Relaxed structures: CuSbS2

In CuSbS2, every Sb atom was replaced by P, Y or Bi. Each began in the structure of CuSbS2, and the atoms and the lattice relaxed within its symmetry.

CuSbS2 (Pnma), relaxed in PBE+D3(BJ) (GPAW):
{"group": "Pnma", "cell": {"a": 6.02, "b": 3.768, "c": 14.211}, "sites": [["Cu", "4c", 0.2481, 0.75, 0.6725], ["S", "4c", 0.1234, 0.25, 0.5952], ["S", "4c", 0.1262, 0.75, 0.8238], ["Sb", "4c", 0.2218, 0.25, 0.9419]]}

CuYS2 (Pnma), relaxed in PBE+D3(BJ) (GPAW):
{"group": "Pnma", "cell": {"a": 5.655, "b": 3.884, "c": 14.303}, "sites": [["Cu", "4c", 0.158, 0.25, 0.1507], ["S", "4c", 0.2316, 0.75, 0.8055], ["S", "4c", 0.2383, 0.25, 0.5668], ["Y", "4c", 0.2381, 0.25, 0.9249]]}

CuBiS2 (Pnma), relaxed in PBE+D3(BJ) (GPAW):
{"group": "Pnma", "cell": {"a": 6.178, "b": 3.894, "c": 14.263}, "sites": [["Bi", "4c", 0.2286, 0.25, 0.9408], ["Cu", "4c", 0.2456, 0.25, 0.1711], ["S", "4c", 0.1228, 0.75, 0.8206], ["S", "4c", 0.1373, 0.25, 0.5978]]}

CuYS2 (Pnma), held on the lattice of CuSbS2, relaxed in PBE+D3(BJ) (GPAW):
{"group": "Pnma", "cell": {"a": 6.02, "b": 3.768, "c": 14.211}, "sites": [["Cu", "4c", 0.1415, 0.25, 0.1531], ["S", "4c", 0.2255, 0.75, 0.8039], ["S", "4c", 0.2374, 0.25, 0.5696], ["Y", "4c", 0.2362, 0.25, 0.9279]]}
